BaCaPF (P4/nmm)

BaCaPF was derived from BaCaAsF (P4/nmm) by replacing As by P.

Our DFT code relaxed the cell in HSE06, with our DFT code's soft PAW datasets, plane waves to 420 eV, Gaussian smearing of 0.02 eV. A copy was also relaxed with r2SCAN (our DFT code), r2SCAN+SOC (our DFT code) and the machine-learned potential SevenNet-l3i5+D3(BJ).

Computing times, on virtual CPUs of a shared AMD EPYC server
Method | k-points | One run
HSE06 (our DFT code) | 5×5×3 | 42 s on 2 CPUs
r2SCAN (our DFT code) | 5×5×3 | 20 s on 1 CPU
r2SCAN+SOC (our DFT code) | 5×5×3 | 48 s on 1 CPU
DD-PBE0 (VASP) | 3×3×2 | not given
SevenNet-l3i5+D3(BJ) | n/a | under 1 s on 1 CPU
One run is the wall time to compute the 8-atom cell from scratch, at fixed geometry with those k-points, plus any analysis of its bands, orbitals and charges, which differs between methods. One run of DD-PBE0 (VASP) leaves out the run for its permittivity.

The formation energy's elemental references include orthorhombic P.

Tetragonal, P4/nmm (No. 129, origin choice 1), with a = 4.664 Å, c = 9.545 Å
F 2b (0, 0, 1/2)
Ca 2a (0, 0, 0)
P 2c (0, 1/2, 0.170)
Ba 2c (1/2, 0, 0.362)

Ba has 4 F at 2.68 Å.

Property | HSE06 | r2SCAN | r2SCAN+SOC | SevenNet-l3i5+D3(BJ)
Band gap (eV) | 2.34 | 1.91 | 1.89 | n/a
Formation energy (eV/atom) | −2.219 | −2.343 | −2.343 | −2.133
Volume per atom (Å³) | 25.95 | 25.80 | 25.80 | 25.40
Bulk modulus (GPa) | n/a | n/a | n/a | 36
Harmonic-mean electron mass (m_e) | n/a | 1.078 | 1.078 | n/a
Harmonic-mean hole mass (m_e) | n/a | 1.66 | 1.82 | n/a
Shear modulus (GPa) | n/a | n/a | n/a | 18
Debye temperature from elasticity (K) | n/a | n/a | n/a | 250
Highest TO phonon at Γ (cm⁻¹) | 310 | 310 | n/a | 303

In HSE06 the gap is indirect.

At 0 K, HSE06 finds no imaginary vibration at the zone centre.